Relaxed structures: VNi3

A uniaxial stress strained VNi3 along [001]. Positive strain is tensile. The atoms and the rest of the lattice relaxed, so that the only stress is the imposed one.

VNi3 (I4/mmm), -0.5% uniaxial strain along [001], relaxed in PBEsol (VASP):
{"group": "I4/mmm", "cell": {"a": 3.486, "c": 7.075}, "sites": [["Ni", "2b", 0, 0, 0.5], ["Ni", "4d", 0, 0.5, 0.25], ["V", "2a", 0, 0, 0]]}

VNi3 (I4/mmm), +0.5% uniaxial strain along [001], relaxed in PBEsol (VASP):
{"group": "I4/mmm", "cell": {"a": 3.474, "c": 7.146}, "sites": [["Ni", "2b", 0, 0, 0.5], ["Ni", "4d", 0, 0.5, 0.25], ["V", "2a", 0, 0, 0]]}

VNi3 (I4/mmm), +1% uniaxial strain along [001], relaxed in PBEsol (VASP):
{"group": "I4/mmm", "cell": {"a": 3.468, "c": 7.181}, "sites": [["Ni", "2b", 0, 0, 0.5], ["Ni", "4d", 0, 0.5, 0.25], ["V", "2a", 0, 0, 0]]}

VNi3 (I4/mmm), +1% uniaxial strain along [001], other dimensions held, relaxed in PBEsol (VASP):
{"group": "I4/mmm", "cell": {"a": 3.48, "c": 7.181}, "sites": [["Ni", "2b", 0, 0, 0.5], ["Ni", "4d", 0, 0.5, 0.25], ["V", "2a", 0, 0, 0]]}
